Relaxed structures: CdZnTe2

One point defect at a time was put into CdZnTe2: Te vacancy (next to 3 Cd and 1 Zn); Zn vacancy; Cd vacancy. The perfect cell has 28 atoms. Its lattice was held, and the atoms relaxed.

A neutral Te vacancy (next to 3 Cd and 1 Zn) in CdZnTe2 (R3m), 28-atom cell, relaxed in PBE (VASP):
{"group": "R3", "cell": {"a": 11.955, "c": 22.271}, "sites": [["Cd", "3a", 0, 0, 0.3543], ["Cd", "9b", 0.0603, 0.8149, 0.0274], ["Cd", "9b", 0.1668, 0.0319, 0.69], ["Te", "3a", 0, 0, 0.2243], ["Te", "9b", 0.0474, 0.8068, 0.896], ["Te", "9b", 0.0689, 0.8138, 0.3994], ["Te", "9b", 0.1371, 0.4073, 0.7349], ["Te", "9b", 0.1485, 0.4315, 0.2273], ["Zn", "3a", 0, 0, 0.8858], ["Zn", "9b", 0.0511, 0.8161, 0.5191], ["Zn", "9b", 0.1388, 0.4264, 0.8553]]}

A neutral Zn vacancy in CdZnTe2 (R3m), 28-atom cell, spin-polarized, relaxed in PBE (VASP):
{"group": "R3", "cell": {"a": 11.955, "c": 22.271}, "sites": [["Cd", "3a", 0, 0, 0.4983], ["Cd", "9b", 0.0477, 0.807, 0.1614], ["Cd", "9b", 0.1498, 0.4404, 0.4991], ["Te", "3a", 0, 0, 0.3703], ["Te", "3a", 0, 0, 0.8919], ["Te", "9b", 0.0467, 0.8104, 0.0346], ["Te", "9b", 0.0505, 0.8105, 0.5472], ["Te", "9b", 0.1394, 0.4298, 0.3703], ["Te", "9b", 0.1434, 0.4299, 0.88], ["Zn", "9b", 0.0411, 0.8015, 0.6687], ["Zn", "9b", 0.1466, 0.426, 0.0016]]}

A neutral Cd vacancy in CdZnTe2 (R3m), 28-atom cell, spin-polarized, relaxed in PBE (VASP):
{"group": "R3", "cell": {"a": 11.955, "c": 22.271}, "sites": [["Cd", "9b", 0.0534, 0.8035, 0.5946], ["Cd", "9b", 0.1457, 0.4179, 0.9293], ["Te", "3a", 0, 0, 0.3087], ["Te", "3a", 0, 0, 0.8061], ["Te", "9b", 0.0397, 0.8329, 0.9736], ["Te", "9b", 0.0478, 0.8079, 0.465], ["Te", "9b", 0.1421, 0.4267, 0.7999], ["Te", "9b", 0.1449, 0.4268, 0.3081], ["Zn", "3a", 0, 0, 0.4299], ["Zn", "9b", 0.0474, 0.8104, 0.0928], ["Zn", "9b", 0.1497, 0.4383, 0.4293]]}
